Magnetic moments of RbFe2In9 (Cmmm)

The starting structure is that of KNi2In9 (P6/mmm), with Ni replaced by Fe, and K replaced by Rb.

Method
VASP relaxed the atoms and the lattice in PBE, with PBE PAW potentials (Fe_pv, Rb_sv, In_d), a 520 eV cutoff, Gaussian smearing of 0.1 eV and 6×3×2 k-points along the computed cell's own vectors. The spins are collinear and spin–orbit coupling is left out, so no moment has an orbital part. An atom's moment is the part within a sphere round it, so the atoms' moments needn't add up to the cell's. In a test, such moments on V to Ni lay typically 0.2 to 0.4 μB from measured ordered moments. In a test, a search of spin orders like the one below ended with antiparallel spins for three in four known antiferromagnets, and with parallel ones for seven in eight ferromagnets.

Computing times, on virtual CPUs of a shared server
Method | k-points | Work | Runs | Total CPU time
PBE (VASP) | 6×3×2 | 1 cell of 24 atoms, relaxed | 11 | 12 h
A total includes any relaxation, mostly from another method's geometry, and further runs for band edges, spin states, other properties or references, whose cells and meshes can differ.

The PBE formation energy is against the pure elements, each relaxed by the same method, and has no fitted corrections. In a test on known compounds, such values lay typically 0.05 eV per atom from measured enthalpies, and over 0.18 in one case of ten. It doesn't show whether the crystal is stable against other compounds.

Results
Property | Method and value
Net spin moment of the 24-atom cell | PBE gives 0.00 μB
Formation energy | PBE gives 0.015 eV/atom
Volume | PBE gives 25.13 Å³ per atom

In PBE the state given has antiparallel spins that cancel, and no gap or one of under 0.1 eV. Its spins started with sizes of 3 μB on Fe. The cell was doubled to hold this order. The crystal was first relaxed from a start with parallel spins, and two other patterns of signs were then tried at that geometry. The lower lay 24 meV per atom of Fe below the first state, so it was relaxed in its turn and is the one given. The first had parallel spins, with a net moment of 5.21 μB for this cell. An order that wasn't tried may lie lower. The relaxation kept the symmetry of the atoms and their starting spins. Any distortions of under 0.02 Å were then averaged out. The crystal started in the space group P6/mmm and ended in Cmmm. That change may belong to this one state at 0 K, and need not be seen in a sample.

Structure
The crystal is orthorhombic (Cmmm). Its 24-atom cell in extended XYZ format, in Å:
24
Lattice="0 0 4.2533 9.0065 0 0 0 15.7447 0" pbc="T T T"
Fe 4.503 2.613 0
Fe 0 5.26 0
Fe 0 10.485 0
Fe 4.503 13.132 0
Rb 0 0 0
Rb 4.503 7.872 0
In 1.683 6.229 2.127
In 6.186 1.643 2.127
In 4.503 0 0
In 2.82 1.643 2.127
In 0 3.3 2.127
In 4.503 4.572 2.127
In 7.324 6.229 2.127
In 6.755 3.936 0
In 2.252 3.936 0
In 6.186 14.102 2.127
In 1.683 9.515 2.127
In 0 7.872 0
In 7.324 9.515 2.127
In 4.503 11.173 2.127
In 0 12.444 2.127
In 2.82 14.102 2.127
In 2.252 11.809 0
In 6.755 11.809 0

Spin moments in μB, in the same order of atoms:
PBE: 1.69 1.69 −1.69 −1.69 0.00 0.00 −0.02 −0.02 0.00 −0.02 −0.03 −0.03 −0.02 −0.06 −0.06 0.02 0.02 0.00 0.02 0.03 0.03 0.02 0.06 0.06